Relaxed structures: ZnSn3O4

In ZnSn3O4 at 3 GPa, every Zn atom was replaced by Mg, Cu or Ge. Each began in the structure of ZnSn3O4, and the atoms and the lattice relaxed at 3 GPa within its symmetry.

ZnSn3O4 (P4mm), at 3 GPa, relaxed in PBE (VASP):
{"group": "P4mm", "cell": {"a": 5.411, "c": 4.573}, "sites": [["O", "4d", 0.2512, 0.2512, 0.9871], ["Sn", "1b", 0.5, 0.5, 0.7297], ["Sn", "2c", 0, 0.5, 0.235], ["Zn", "1a", 0, 0, 0.8519]]}

MgSn3O4 (P4mm), at 3 GPa, relaxed in PBE (VASP):
{"group": "P4mm", "cell": {"a": 5.401, "c": 4.592}, "sites": [["Mg", "1a", 0, 0, 0.8573], ["O", "4d", 0.2502, 0.2502, 0.9861], ["Sn", "1b", 0.5, 0.5, 0.7346], ["Sn", "2c", 0, 0.5, 0.2318]]}

CuSn3O4 (P4mm), at 3 GPa, spin-polarized, relaxed in PBE (VASP):
{"group": "P4mm", "cell": {"a": 5.398, "c": 4.554}, "sites": [["Cu", "1a", 0, 0, 0.8893], ["O", "4d", 0.2509, 0.2509, 0.9801], ["Sn", "1b", 0.5, 0.5, 0.7221], ["Sn", "2c", 0, 0.5, 0.2342]]}

GeSn3O4 (P4mm), at 3 GPa, relaxed in PBE (VASP):
{"group": "P4mm", "cell": {"a": 5.327, "c": 4.607}, "sites": [["Ge", "1a", 0, 0, 0.7823], ["O", "4d", 0.2453, 0.2453, 0.9936], ["Sn", "1b", 0.5, 0.5, 0.7389], ["Sn", "2c", 0, 0.5, 0.2522]]}
